Relaxed structures: CrN

In CrN, every Cr atom was replaced by Zr, In or Hf. Each began in the structure of CrN, and the atoms and the lattice relaxed within its symmetry.

CrN (I4/mmm), spin-polarized, relaxed in MS2 (VASP):
{"group": "I4/mmm", "cell": {"a": 2.939, "c": 4.124}, "sites": [["Cr", "2a", 0, 0, 0], ["N", "2b", 0, 0, 0.5]]}
